Relaxed structures: Sc5CuS8

One point defect at a time was put into Sc5CuS8: Cu-on-S antisite (next to 1 Cu and 3 Sc); Sc vacancy (4-fold site); Sc vacancy (6-fold site). The perfect cell has 28 atoms. Its lattice was held, and the atoms relaxed.

Sc5CuS8 (F-43m), relaxed in r2SCAN+D3(BJ):
{"group": "F-43m", "cell": {"a": 10.52}, "sites": [["Cu", "4a", 0, 0, 0], ["S", "16e", 0.1168, 0.1168, 0.6168], ["S", "16e", 0.1281, 0.1281, 0.1281], ["Sc", "4d", 0.25, 0.25, 0.75], ["Sc", "16e", 0.1303, 0.1303, 0.3697]]}

A neutral Cu-on-S antisite (next to 1 Cu and 3 Sc) in Sc5CuS8 (F-43m), 28-atom cell, relaxed in r2SCAN:
28
Lattice="0 -5.288 -5.288 0 -5.288 5.288 -10.5759 0 0" pbc="T T T"
S -4.098 -4.044 -4.036
Sc -1.368 -6.664 -1.393
S -3.931 -6.647 -1.38
Sc -9.287 -3.867 -1.421
S -9.327 -6.471 -1.244
Cu -6.497 -4.1 -1.188
S -1.27 -4.041 -1.247
S -4.098 -1.252 -1.244
Cu -5.028 -5.544 0.256
S -1.245 -6.51 1.222
S -9.327 -4.044 1.183
S -6.529 -1.221 1.221
S -9.231 -9.21 1.335
Sc -6.704 -9.189 1.303
S -1.36 -1.346 1.346
Sc -9.224 -6.655 1.367
S -6.666 -6.645 1.357
S -3.931 -3.908 1.359
Sc -1.368 -3.895 1.376
Sc -3.897 -1.363 1.363
Sc -2.659 -7.915 2.627
Sc -7.973 -2.61 2.61
S -9.231 -6.623 3.922
Sc -6.704 -6.591 3.901
Sc -3.904 -3.917 3.917
S -1.358 -3.926 3.926
S -6.541 -4.01 4.01
Cu -0.017 -5.278 5.278

A neutral Cu-on-S antisite (next to 1 Cu and 3 Sc) in Sc5CuS8 (F-43m), 28-atom cell, relaxed in PBEsol:
28
Lattice="0 -5.2316 -5.2316 0 -5.2316 5.2316 -10.4632 0 0" pbc="T T T"
S -4.059 -4.005 -3.996
S -3.894 -6.569 -1.361
Sc -1.352 -6.596 -1.381
Sc -9.197 -3.825 -1.406
S -9.228 -6.397 -1.225
Cu -6.439 -4.058 -1.174
S -1.262 -4.001 -1.23
S -4.059 -1.235 -1.227
Cu -4.975 -5.486 0.254
S -1.228 -6.436 1.205
S -9.228 -4.006 1.165
S -6.451 -1.207 1.207
S -9.141 -9.125 1.311
Sc -6.634 -9.095 1.288
S -6.592 -6.569 1.337
S -3.894 -3.87 1.337
S -1.332 -1.323 1.323
Sc -9.124 -6.59 1.358
Sc -1.352 -3.851 1.365
Sc -3.848 -1.351 1.351
Sc -2.634 -7.827 2.595
Sc -7.891 -2.581 2.581
S -9.141 -6.543 3.894
Sc -6.634 -6.52 3.863
Sc -3.856 -3.874 3.874
S -1.331 -3.894 3.894
S -6.466 -3.967 3.967
Cu -0.016 -5.222 5.222

A neutral Cu-on-S antisite (next to 1 Cu and 3 Sc) in Sc5CuS8 (F-43m), 28-atom cell, relaxed in r2SCAN+D3(BJ):
28
Lattice="0 -5.2601 -5.2601 0 -5.2601 5.2601 -10.5203 0 0" pbc="T T T"
S -4.077 -4.02 -4.015
S -3.915 -6.606 -1.374
Sc -1.36 -6.627 -1.388
Sc -9.231 -3.847 -1.413
S -9.277 -6.437 -1.237
Cu -6.456 -4.086 -1.174
S -1.261 -4.019 -1.241
S -4.077 -1.245 -1.24
Cu -5.001 -5.517 0.257
S -1.24 -6.473 1.213
S -9.277 -4.023 1.177
S -6.494 -1.218 1.218
S -9.188 -9.167 1.324
Sc -6.67 -9.143 1.303
S -6.632 -6.606 1.346
S -3.915 -3.886 1.345
S -1.349 -1.333 1.333
Sc -9.178 -6.622 1.361
Sc -1.36 -3.872 1.367
Sc -3.877 -1.353 1.353
Sc -2.642 -7.873 2.613
Sc -7.93 -2.601 2.601
S -9.188 -6.584 3.907
Sc -6.67 -6.563 3.883
Sc -3.886 -3.895 3.895
S -1.348 -3.907 3.907
S -6.505 -3.992 3.992
Cu -0.019 -5.248 5.248

A neutral Sc vacancy (4-fold site) in Sc5CuS8 (F-43m), 28-atom cell, relaxed in r2SCAN:
{"group": "P-4m2", "cell": {"a": 7.478, "c": 10.576}, "sites": [["Cu", "2g", 0, 0.5, 0.2477], ["S", "4j", 0, 0.245, 0.379], ["S", "4j", 0, 0.265, 0.8668], ["S", "4k", 0.2335, 0.5, 0.6316], ["S", "4k", 0.259, 0.5, 0.1241], ["Sc", "1c", 0.5, 0.5, 0.5], ["Sc", "4j", 0, 0.2424, 0.6307], ["Sc", "4k", 0.2414, 0.5, 0.8788]]}

A neutral Sc vacancy (4-fold site) in Sc5CuS8 (F-43m), 28-atom cell, relaxed in PBEsol:
{"group": "P-4m2", "cell": {"a": 7.399, "c": 10.463}, "sites": [["Cu", "2g", 0, 0.5, 0.2488], ["S", "4j", 0, 0.247, 0.3789], ["S", "4j", 0, 0.2632, 0.8679], ["S", "4k", 0.2328, 0.5, 0.6323], ["S", "4k", 0.2577, 0.5, 0.1252], ["Sc", "1c", 0.5, 0.5, 0.5], ["Sc", "4j", 0, 0.2417, 0.6303], ["Sc", "4k", 0.242, 0.5, 0.8793]]}

A neutral Sc vacancy (4-fold site) in Sc5CuS8 (F-43m), 28-atom cell, relaxed in r2SCAN+D3(BJ):
{"group": "P-4m2", "cell": {"a": 7.439, "c": 10.52}, "sites": [["Cu", "2g", 0, 0.5, 0.248], ["S", "4j", 0, 0.246, 0.3793], ["S", "4j", 0, 0.2626, 0.8685], ["S", "4k", 0.2335, 0.5, 0.6321], ["S", "4k", 0.2587, 0.5, 0.1248], ["Sc", "1c", 0.5, 0.5, 0.5], ["Sc", "4j", 0, 0.242, 0.6313], ["Sc", "4k", 0.2409, 0.5, 0.8794]]}

A neutral Sc vacancy (6-fold site) in Sc5CuS8 (F-43m), 28-atom cell, spin-polarized, relaxed in r2SCAN:
27
Lattice="0 -5.288 -5.288 0 -5.288 5.288 -10.5759 0 0" pbc="T T T"
Sc -6.589 -3.999 -3.909
Sc -1.394 -6.601 -1.423
Sc -9.242 -3.91 -1.378
S -9.352 -6.502 -1.251
S -6.675 -3.962 -1.326
S -1.259 -4.009 -1.279
Sc -6.589 -1.379 -1.288
S -3.939 -6.681 -1.192
Cu -5.262 -5.316 0.028
Cu -0.029 -0.003 0.003
S -4.055 -9.316 1.237
S -1.212 -6.475 1.187
S -9.352 -4.037 1.214
S -9.22 -9.196 1.343
Sc -9.207 -6.63 1.342
Sc -1.394 -3.864 1.313
S -6.539 -1.251 1.251
S -1.263 -1.338 1.338
S -6.668 -6.666 1.378
S -3.939 -4.096 1.393
Sc -2.698 -7.861 2.573
Sc -7.917 -2.621 2.621
S -9.22 -6.631 3.908
S -1.335 -3.893 3.893
S -4.055 -6.525 4.028
Sc -3.927 -3.988 3.988
S -6.535 -4.066 4.066

A neutral Sc vacancy (6-fold site) in Sc5CuS8 (F-43m), 28-atom cell, spin-polarized, relaxed in PBEsol (doubtful):
27
Lattice="0 -5.2316 -5.2316 0 -5.2316 5.2316 -10.4632 0 0" pbc="T T T"
S -4.012 -4.055 -3.993
Sc -6.525 -3.967 -3.859
Sc -1.388 -6.515 -1.411
Sc -9.157 -3.854 -1.378
S -6.589 -3.936 -1.295
S -1.265 -3.939 -1.292
Sc -6.525 -1.372 -1.264
S -3.888 -6.609 -1.183
S -9.255 -6.417 -1.238
S -4.012 -1.238 -1.177
Cu -5.199 -5.27 0.039
S -1.184 -6.398 1.166
S -9.255 -3.994 1.186
S -6.448 -1.249 1.249
S -9.139 -9.104 1.315
Sc -9.102 -6.566 1.334
Sc -1.388 -3.821 1.283
S -1.229 -1.313 1.313
S -6.58 -6.599 1.367
S -3.888 -4.049 1.377
Sc -2.717 -7.742 2.51
Sc -7.844 -2.598 2.598
S -1.293 -3.846 3.846
S -9.139 -6.546 3.873
S -6.452 -4.026 4.026
Sc -3.871 -3.953 3.953
Cu -0.043 -5.218 5.218

A neutral Sc vacancy (6-fold site) in Sc5CuS8 (F-43m), 28-atom cell, spin-polarized, relaxed in r2SCAN+D3(BJ):
27
Lattice="0 -5.2601 -5.2601 0 -5.2601 5.2601 -10.5203 0 0" pbc="T T T"
S -4.025 -4.038 -4.021
Sc -6.549 -3.983 -3.885
Sc -1.395 -6.562 -1.422
Sc -9.196 -3.889 -1.371
S -1.256 -3.981 -1.28
S -6.639 -3.948 -1.312
Sc -6.549 -1.376 -1.277
S -3.928 -6.644 -1.2
S -9.306 -6.468 -1.248
S -4.025 -1.24 -1.223
Cu -5.236 -5.285 0.025
Cu -0.023 -0.002 0.002
S -1.208 -6.437 1.177
S -9.306 -4.012 1.208
S -9.171 -9.152 1.33
Sc -9.157 -6.593 1.333
Sc -1.395 -3.838 1.302
S -6.477 -1.254 1.254
S -1.278 -1.32 1.32
S -6.625 -6.631 1.37
S -3.928 -4.061 1.384
Sc -2.694 -7.814 2.554
Sc -7.873 -2.607 2.607
S -9.171 -6.59 3.892
S -1.322 -3.872 3.872
S -6.501 -4.047 4.047
Sc -3.902 -3.969 3.969
